Computed properties of FePt2Ni (P3m1)

FePt2Ni was modelled from CoPd2Ni (P3m1; itself made from Co by substitution) by replacing Pd by Pt, then replacing Co by Fe.

r2SCAN: meta-GGA DFT (VASP), gave the structure
PBEsol: plane-wave DFT (VASP), relaxed for itself
PET-OMat-S: machine-learned potential, relaxed for itself

Computing times, on virtual CPUs of a shared Intel Xeon server
Method | k-points | One run
r2SCAN (VASP) | 17×17×5 | not given
r2SCAN (GPAW) | 17×17×5 | 6.7 min on 8 CPUs
PBEsol (VASP) | 17×17×5 | not given
LAK (VASP) | 17×17×5 | not given
PET-OMat-S | n/a | under 1 s on 1 CPU
One run is the wall time to compute the 4-atom cell from scratch, at fixed geometry with those k-points, plus any analysis of its bands, orbitals and charges, which differs between methods.

r2SCAN tends to overstate a metal's moments. The density of states is a broadened average over interpolated bands, and can be 20% or more from the value at the Fermi level itself. Bulk FePt2Ni was computed with parallel spins. At its relaxed geometry under PBEsol, the lower of two antiparallel starts ends within 15 meV per magnetic atom, so the true order is left open.

data_FePt2Ni
_symmetry_space_group_name_H-M 'P3m1'
_symmetry_Int_Tables_number 156
_cell_length_a 2.686
_cell_length_b 2.686
_cell_length_c 8.728
_cell_angle_alpha 90
_cell_angle_beta 90
_cell_angle_gamma 120
loop_
_atom_site_label
_atom_site_fract_x
_atom_site_fract_y
_atom_site_fract_z
Fe1 0 0 0.6104
Ni1 0.3333 0.6667 0.3902
Pt1 0 0 0.1439
Pt2 0.3333 0.6667 0.8556

Property | r2SCAN | PBEsol | PET-OMat-S
Formation energy (eV/atom) | −0.090 | −0.036 | −0.067
Spin moment per atom (μB) | 1.05 | 0.97 | n/a
Volume per atom (Å³) | 13.63 | 13.27 | 13.77
Bulk modulus (GPa) | n/a | n/a | 207
Density of states at E_F (states/eV per atom) | 0.93 | 0.96 | n/a

It has no band gap in r2SCAN, and the states at the Fermi level are mainly Ni d, Pt d and Fe d.

A sample of this composition has been made, with a cell that fits P4/mmm (quoted by Stevens et al., 1978).

At 0 K, PET-OMat-S finds no imaginary vibration in a supercell of 64 atoms.